Relaxed structures: Mg4CdS5

Films of Mg4CdS5 with (100) faces were cut to different thicknesses. Each has the bulk's composition, and bare surfaces. Indices refer to the conventional cell of the ordered crystal (I-4m2). On the cubic axes of the simpler crystal in which Mg and Cd aren't told apart, (100) is of the type {110}. The in-plane lattice was held at the bulk's, and all atoms relaxed.

The (100) surface of Mg4CdS5 (I-4m2), 4.0 Å film, relaxed in PBEsol (VASP):
20
Lattice="4.029 0 0 0 28.2929 0 0 0 15.0145" pbc="T T F"
S 0 12.55 5.866
S 0 0.898 6.23
S 0 24.194 6.543
S 0 17.926 6.62
S 0 6.926 6.685
Mg 2.014 11.679 6.761
Mg 2.014 23.127 7.168
Cd 2.014 0.028 7.316
Mg 2.014 5.905 7.371
Mg 2.014 17.011 7.449
Mg 0 2.864 7.565
Mg 0 20.051 7.643
Cd 0 14.175 7.699
Mg 0 8.981 7.846
S 2.014 21.072 8.329
Mg 0 25.825 8.253
S 2.014 3.78 8.394
S 2.014 10.048 8.471
S 2.014 15.045 8.784
S 2.014 26.696 9.149

The (100) surface of Mg4CdS5 (I-4m2), 6.0 Å film, relaxed in PBEsol (VASP):
30
Lattice="4.029 0 0 0 28.2929 0 0 0 17.029" pbc="T T F"
S 0 12.639 6.314
S 0 1.523 6.398
S 0 7.099 6.431
S 0 18.335 6.42
S 0 23.919 6.435
Mg 2.014 5.921 6.813
Mg 2.014 11.488 6.775
Mg 2.014 17.156 6.801
Mg 2.014 22.736 6.81
Cd 2.014 0.233 6.889
Mg 0 2.771 8.514
S 2.014 4.193 8.514
Mg 0 8.383 8.514
S 2.014 9.803 8.514
Cd 0 13.892 8.514
S 2.014 15.445 8.514
Mg 0 19.6 8.514
S 2.014 21.014 8.514
Mg 0 25.197 8.514
S 2.014 26.631 8.514
Cd 2.014 0.233 10.14
Mg 2.014 5.921 10.216
Mg 2.014 17.156 10.228
Mg 2.014 22.736 10.219
Mg 2.014 11.488 10.254
S 0 1.523 10.631
S 0 7.099 10.598
S 0 18.335 10.609
S 0 23.919 10.594
S 0 12.639 10.715

The (100) surface of Mg4CdS5 (I-4m2), 8.1 Å film, relaxed in PBEsol (VASP):
40
Lattice="4.029 0 0 0 28.2929 0 0 0 19.0435" pbc="T T F"
S 0 1.529 6.325
S 0 12.596 6.328
S 0 23.932 6.341
S 0 7.077 6.435
S 0 18.36 6.405
Mg 2.014 5.944 6.944
Mg 2.014 17.235 6.928
Mg 2.014 22.813 6.867
Cd 2.014 0.299 6.955
Mg 2.014 11.507 6.954
Mg 0 25.308 8.315
Mg 0 2.79 8.388
Mg 0 8.4 8.45
Cd 0 13.998 8.384
Mg 0 19.716 8.397
S 2.014 26.685 8.523
S 2.014 4.179 8.586
S 2.014 9.794 8.643
S 2.014 15.514 8.616
S 2.014 21.106 8.567
S 0 1.368 10.427
S 0 23.94 10.4
S 0 6.96 10.477
S 0 12.538 10.521
S 0 18.325 10.458
Mg 2.014 5.57 10.646
Mg 2.014 22.547 10.594
Mg 2.014 11.161 10.728
Mg 2.014 16.937 10.655
Cd 2.014 28.145 10.66
Mg 0 3.088 12.115
Cd 0 14.446 12.089
Mg 0 20.09 12.099
Mg 0 25.653 12.089
Mg 0 8.667 12.176
S 2.014 4.213 12.639
S 2.014 21.224 12.608
S 2.014 9.785 12.702
S 2.014 15.676 12.719
S 2.014 26.742 12.716
